Crystal record: Sr2Pd2TeSeO12 (C2)

Sr2Pd2TeSeO12 was built from CaPdSeO6 (P312) by replacing 50% of the Se by Te in an ordered pattern, then replacing Ca by Sr.

The geometry is from HSE06 (our DFT code, 420 eV cutoff) under symmetry constraints. Values from r2SCAN (our DFT code) and the machine-learned potential MACE-MPA-0 follow a separate relaxation.

Computing times, on virtual CPUs of a shared AMD EPYC server
Method | k-points | One run
HSE06 (our DFT code) | 5×3×3 | 3.1 min on 2 CPUs
r2SCAN (our DFT code) | 5×3×3 | 2.4 min on 1 CPU
r2SCAN+rVV10 (our DFT code) | 5×3×3 | 72 s on 1 CPU
TASK (VASP) | 5×3×3 | not given
HSE03 (our DFT code) | 4×3×3 | 3.2 min on 2 CPUs
MACE-MPA-0 | n/a | under 1 s on 1 CPU
One run is the wall time to compute the 18-atom cell from scratch, at fixed geometry with those k-points, plus any analysis of its bands, orbitals and charges, which differs between methods. Semilocal runs correct the energies, forces and stresses of HSE03 (our DFT code) for a coarse k-mesh, and a single run's time leaves them out.

Spin-orbit coupling is left out of the properties listed below, though the crystal holds Te.

Property | Method and value
Band gap (eV) | HSE06 gives 3.47, r2SCAN gives 2.04
Formation energy (eV/atom) | HSE06 gives −1.266, r2SCAN gives −1.412, MACE-MPA-0 gives −1.440
Volume per atom (Å³) | HSE06 gives 13.48, r2SCAN gives 13.61, MACE-MPA-0 gives 14.23
Bulk modulus (GPa) | MACE-MPA-0 gives 89

In HSE06 the gap is nearly direct.

At 0 K, PBEsol in our DFT code finds no imaginary vibration at the zone centre.

The crystal is monoclinic (C2). Its primitive cell in POSCAR format:
Sr2Pd2TeSeO12
1.0
5.0768 0 -0.0006
-2.5388 4.4062 5.423
-2.5388 -4.4062 5.423
O Sr Te Se Pd
12 2 1 1 2
Direct
0.7205 0.3507 0.3485
0.2181 0.861 0.828
0.1603 0.5353 0.1633
0.6357 0.0223 0.6673
0.6726 0.6646 0.0351
0.1765 0.1483 0.5393
0.8274 0.4649 0.8354
0.3235 0.9607 0.3517
0.7795 0.1515 0.1493
0.2819 0.672 0.639
0.3397 0.3367 0.9647
0.8643 0.8327 0.4777
0.0022 0.9999 0.0002
0.4978 0.4998 0.5001
0.75 0.4156 0.0844
0.25 0.9173 0.5827
0.25 0.5908 0.9092
0.75 0.076 0.424